Crystal record: Hf4Nb3C7 (C2/m)

The starting structure is that of HfC (Fm-3m), with 3/7 of the Hf replaced by Nb in one ordered arrangement.

How was it computed?
VASP relaxed the cell in r2SCAN, with PBE PAW potentials (C, Nb_sv, Hf_pv), a 520 eV cutoff, Gaussian smearing of 0.1 eV. A copy was also relaxed with PBEsol (VASP) and the machine-learned potential PET-OMAD-S.

Computing times, on virtual CPUs of a shared Intel Xeon server
Method | k-points | One run
r2SCAN (VASP) | 10×10×3 | 3.4 min on 12 CPUs
PBEsol (VASP) | 10×10×3 | 2.5 min on 6 CPUs
r2SCAN+rVV10 (VASP) | 10×10×3 | 7.3 min on 8 CPUs
PET-OMAD-S | n/a | under 1 s on 1 CPU
One run is the wall time to compute the 14-atom cell from scratch, at fixed geometry with those k-points, plus any analysis of its bands, orbitals and charges, which differs between methods.

The formation energy's elemental references include diamond-cubic C. The density of states is a broadened average over interpolated bands, and can be 20% or more from the value at the Fermi level itself.

Where are the atoms?
The crystal is monoclinic (C2/m). Its primitive cell in POSCAR format:
Hf4Nb3C7
1.0
5.3583 -1.6116 -0.0011
5.3583 1.6116 -0.0011
-0.9762 0 9.6216
C Nb Hf
7 3 4
Direct
0.5689 0.5689 0.7873
0.1392 0.1392 0.0725
0.7111 0.7111 0.3553
0.2889 0.2889 0.6447
0.8608 0.8608 0.9275
0.4311 0.4311 0.2127
0 0 0.5
0.9297 0.9297 0.7149
0.5 0.5 0
0.0703 0.0703 0.2851
0.6432 0.6432 0.5723
0.2143 0.2143 0.858
0.7857 0.7857 0.142
0.3568 0.3568 0.4277

What is known of its stability?
At 0 K, PET-OMAD-S finds no imaginary vibration in a supercell of 56 atoms.

What does the calculation predict?
Formation energy (eV/atom): r2SCAN gives −0.997, PBEsol gives −0.887, PET-OMAD-S gives −0.889
Bulk modulus (GPa): PET-OMAD-S gives 251
Density of states within 0.4 eV of E_F (states/eV per atom): r2SCAN gives 0.26, PBEsol gives 0.28